Crystal record: Cs2TaNbO6 (R3m)

Cs2TaNbO6 was modelled from K2TaNbO6 (R3m; itself made from KNbO3 by substitution) by replacing K by Cs.

We optimised the atoms and lattice with plane-wave PBEsol in VASP, keeping the symmetry. We then ran the hybrid HSE06 (Quantum ESPRESSO) on the result. For comparison we relaxed it with the machine-learned potential PET-OMAD-S.

Computing times, on virtual CPUs of a shared Intel Xeon server
Method | k-points | One run
PBEsol (VASP) | 5×5×5 | not given
r2SCAN (VASP) | 5×5×5 | not given
TASK (GPAW) | 5×5×5 | 7.7 min on 2 CPUs
HSE06 (Quantum ESPRESSO) | 3×3×3 | not given
DD-r2SCANH (VASP) | 3×3×3 | not given
PET-OMAD-S | n/a | under 1 s on 1 CPU
One run is the wall time to compute the 10-atom cell from scratch, at fixed geometry with those k-points, plus any analysis of its bands, orbitals and charges, which differs between methods. One run of DD-r2SCANH (VASP) leaves out the run for its permittivity.

A machine-learned potential finds that this structure, once disturbed, distorts and gains at least 146 meV per atom.

Property | Method and value
Band gap (eV) | PBEsol gives 2.88, HSE06 gives 4.14
Formation energy (eV/atom) | PBEsol gives −2.495
Volume per atom (Å³) | PBEsol gives 14.54, PET-OMAD-S gives 14.43
Mean static permittivity | PBEsol gives 16.0
Harmonic-mean electron mass (m_e) | PBEsol gives 1.479
Long-wavelength refractive index | PBEsol gives 2.26

In PBEsol the gap is nearly direct; the valence edge is mainly O p; the conduction edge is mainly Nb d and Ta d.

At 0 K, PBEsol finds it unstable against strain.

data_Cs2TaNbO6
_symmetry_space_group_name_H-M 'R3m'
_symmetry_Int_Tables_number 160
_cell_length_a 5.893
_cell_length_b 5.893
_cell_length_c 14.501
_cell_angle_alpha 90
_cell_angle_beta 90
_cell_angle_gamma 120
loop_
_atom_site_label
_atom_site_fract_x
_atom_site_fract_y
_atom_site_fract_z
O1 0.5066 0.0131 0.0163
O2 0.3199 0.1599 0.1828
Cs1 0 0 0.5072
Cs2 0 0 0.007
Nb1 0 0 0.2471
Ta1 0 0 0.7479

Ta has 6 O at 1.89 to 2.30 Å; Nb has 6 O at 1.88 to 2.31 Å.